Relaxed structures: TaVS5

Hydrostatic pressure was applied to TaVS5. The atoms and the lattice relaxed at each pressure.

TaVS5 (Pm), at 1.5 GPa, relaxed in PBEsol (Quantum ESPRESSO):
{"group": "Pm", "cell": {"a": 4.562, "b": 4.084, "c": 7.3, "beta": 92.24}, "sites": [["S", "1a", 0.2627, 0, 0.0893], ["S", "1a", 0.4607, 0, 0.4919], ["S", "1a", 0.7369, 0, 0.8857], ["S", "1b", 0.0811, 0.5, 0.7206], ["S", "1b", 0.942, 0.5, 0.3226], ["Ta", "1a", 0.7422, 0, 0.225], ["V", "1a", 0.2744, 0, 0.765]]}

TaVS5 (Pm), at 3 GPa, relaxed in PBEsol (Quantum ESPRESSO):
{"group": "Pm", "cell": {"a": 4.54, "b": 4.009, "c": 7.276, "beta": 92.85}, "sites": [["S", "1a", 0.2618, 0, 0.0885], ["S", "1a", 0.4676, 0, 0.4943], ["S", "1a", 0.7344, 0, 0.8874], ["S", "1b", 0.0659, 0.5, 0.7101], ["S", "1b", 0.9559, 0.5, 0.3292], ["Ta", "1a", 0.7444, 0, 0.2265], ["V", "1a", 0.2701, 0, 0.764]]}

TaVS5 (Pm), at 6 GPa, relaxed in PBEsol (Quantum ESPRESSO):
{"group": "Pm", "cell": {"a": 4.512, "b": 3.729, "c": 7.299, "beta": 92.94}, "sites": [["S", "1a", 0.2554, 0, 0.0869], ["S", "1a", 0.4924, 0, 0.5041], ["S", "1a", 0.7296, 0, 0.8935], ["S", "1b", 0.0266, 0.5, 0.6752], ["S", "1b", 0.9941, 0.5, 0.3469], ["Ta", "1a", 0.741, 0, 0.2279], ["V", "1a", 0.2609, 0, 0.7656]]}
